Relaxed structures: La3YS4

In La3YS4, every Y atom was replaced by Sc or Lu. Each began in the structure of La3YS4, and the atoms and the lattice relaxed within its symmetry.

La3YS4 (Cmmm), relaxed in PBEsol (our DFT code):
{"group": "Cmmm", "cell": {"a": 8.124, "b": 11.438, "c": 4.03}, "sites": [["La", "2a", 0, 0, 0], ["La", "4f", 0.25, 0.25, 0.5], ["S", "4h", 0.2361, 0.5, 0.5], ["S", "4i", 0, 0.2573, 0], ["Y", "2b", 0, 0.5, 0]]}

La3YS4 (Cmmm), relaxed in LDA (VASP):
{"group": "Cmmm", "cell": {"a": 8.078, "b": 11.368, "c": 4.004}, "sites": [["La", "2a", 0, 0, 0], ["La", "4f", 0.25, 0.25, 0.5], ["S", "4h", 0.236, 0.5, 0.5], ["S", "4i", 0, 0.2574, 0], ["Y", "2b", 0, 0.5, 0]]}

La3YS4 (Cmmm), relaxed in r2SCAN+SOC (our DFT code):
{"group": "Cmmm", "cell": {"a": 8.242, "b": 11.595, "c": 4.085}, "sites": [["La", "2a", 0, 0, 0], ["La", "4f", 0.25, 0.25, 0.5], ["S", "4h", 0.235, 0.5, 0.5], ["S", "4i", 0, 0.2579, 0], ["Y", "2b", 0, 0.5, 0]]}

La3ScS4 (Cmmm), relaxed in PBEsol (our DFT code):
{"group": "Cmmm", "cell": {"a": 8.057, "b": 11.299, "c": 3.976}, "sites": [["La", "2a", 0, 0, 0], ["La", "4f", 0.25, 0.25, 0.5], ["S", "4h", 0.2254, 0.5, 0.5], ["S", "4i", 0, 0.2636, 0], ["Sc", "2b", 0, 0.5, 0]]}

La3ScS4 (Cmmm), relaxed in r2SCAN+SOC (our DFT code):
{"group": "Cmmm", "cell": {"a": 8.173, "b": 11.456, "c": 4.03}, "sites": [["La", "2a", 0, 0, 0], ["La", "4f", 0.25, 0.25, 0.5], ["S", "4h", 0.2248, 0.5, 0.5], ["S", "4i", 0, 0.2639, 0], ["Sc", "2b", 0, 0.5, 0]]}

La3LuS4 (Cmmm), relaxed in PBEsol (our DFT code):
{"group": "Cmmm", "cell": {"a": 8.109, "b": 11.368, "c": 3.992}, "sites": [["La", "2a", 0, 0, 0], ["La", "4f", 0.25, 0.25, 0.5], ["Lu", "2b", 0, 0.5, 0], ["S", "4h", 0.2293, 0.5, 0.5], ["S", "4i", 0, 0.2613, 0]]}

La3LuS4 (Cmmm), relaxed in LDA (VASP):
{"group": "Cmmm", "cell": {"a": 8.061, "b": 11.298, "c": 3.965}, "sites": [["La", "2a", 0, 0, 0], ["La", "4f", 0.25, 0.25, 0.5], ["Lu", "2b", 0, 0.5, 0], ["S", "4h", 0.2292, 0.5, 0.5], ["S", "4i", 0, 0.2613, 0]]}

La3LuS4 (Cmmm), relaxed in r2SCAN+SOC (our DFT code):
{"group": "Cmmm", "cell": {"a": 8.231, "b": 11.521, "c": 4.04}, "sites": [["La", "2a", 0, 0, 0], ["La", "4f", 0.25, 0.25, 0.5], ["Lu", "2b", 0, 0.5, 0], ["S", "4h", 0.2272, 0.5, 0.5], ["S", "4i", 0, 0.2624, 0]]}

La3ScS4 (Cmmm), held on the lattice of La3YS4, relaxed in r2SCAN (our DFT code):
{"group": "Cmmm", "cell": {"a": 8.242, "b": 11.599, "c": 4.085}, "sites": [["La", "2a", 0, 0, 0], ["La", "4f", 0.25, 0.25, 0.5], ["S", "4h", 0.2252, 0.5, 0.5], ["S", "4i", 0, 0.2636, 0], ["Sc", "2b", 0, 0.5, 0]]}

La3ScS4 (Cmmm), held on the lattice of La3YS4, relaxed in PBEsol (our DFT code):
{"group": "Cmmm", "cell": {"a": 8.125, "b": 11.438, "c": 4.03}, "sites": [["La", "2a", 0, 0, 0], ["La", "4f", 0.25, 0.25, 0.5], ["S", "4h", 0.2259, 0.5, 0.5], ["S", "4i", 0, 0.2632, 0], ["Sc", "2b", 0, 0.5, 0]]}

La3ScS4 (Cmmm), held on the lattice of La3YS4, relaxed in r2SCAN+SOC (our DFT code):
{"group": "Cmmm", "cell": {"a": 8.243, "b": 11.595, "c": 4.084}, "sites": [["La", "2a", 0, 0, 0], ["La", "4f", 0.25, 0.25, 0.5], ["S", "4h", 0.2252, 0.5, 0.5], ["S", "4i", 0, 0.2636, 0], ["Sc", "2b", 0, 0.5, 0]]}
